Relaxed structures: MoFeB2

In MoFeB2, every Mo atom was replaced by Cr, Ta or W. Each began in the structure of MoFeB2, and the atoms and the lattice relaxed within its symmetry.

CrFeB2 (Cmcm), spin-polarized, relaxed in PBEsol (VASP):
{"group": "Cmcm", "cell": {"a": 2.923, "b": 9.341, "c": 4.737}, "sites": [["B", "8f", 0, 0.4056, 0.5644], ["Cr", "4c", 0, 0.0513, 0.75], ["Fe", "4c", 0, 0.2255, 0.25]]}

TaFeB2 (Pnma), relaxed in PBEsol (VASP):
{"group": "Pnma", "cell": {"a": 5.32, "b": 3.286, "c": 8.636}, "sites": [["B", "4c", 0.0274, 0.25, 0.3355], ["B", "4c", 0.1943, 0.25, 0.1557], ["Fe", "4c", 0.1371, 0.25, 0.5642], ["Ta", "4c", 0.1318, 0.25, 0.8631]]}

WFeB2 (Pnma), relaxed in PBEsol (VASP):
{"group": "Pnma", "cell": {"a": 5.203, "b": 3.191, "c": 8.731}, "sites": [["B", "4c", 0.0269, 0.25, 0.338], ["B", "4c", 0.1853, 0.25, 0.1593], ["Fe", "4c", 0.1463, 0.25, 0.5627], ["W", "4c", 0.1405, 0.25, 0.8562]]}

TaFeB2 (Pnma), held on the lattice of MoFeB2, relaxed in r2SCAN (VASP):
{"group": "Pnma", "cell": {"a": 5.223, "b": 3.184, "c": 8.816}, "sites": [["B", "4c", 0.0301, 0.25, 0.3366], ["B", "4c", 0.1963, 0.25, 0.1612], ["Fe", "4c", 0.1386, 0.25, 0.5641], ["Ta", "4c", 0.1313, 0.25, 0.8615]]}

TaFeB2 (Pnma), held on the lattice of MoFeB2, relaxed in PBEsol (VASP):
{"group": "Pnma", "cell": {"a": 5.201, "b": 3.181, "c": 8.76}, "sites": [["B", "4c", 0.0298, 0.25, 0.3358], ["B", "4c", 0.1955, 0.25, 0.16], ["Fe", "4c", 0.1384, 0.25, 0.5636], ["Ta", "4c", 0.1319, 0.25, 0.8619]]}
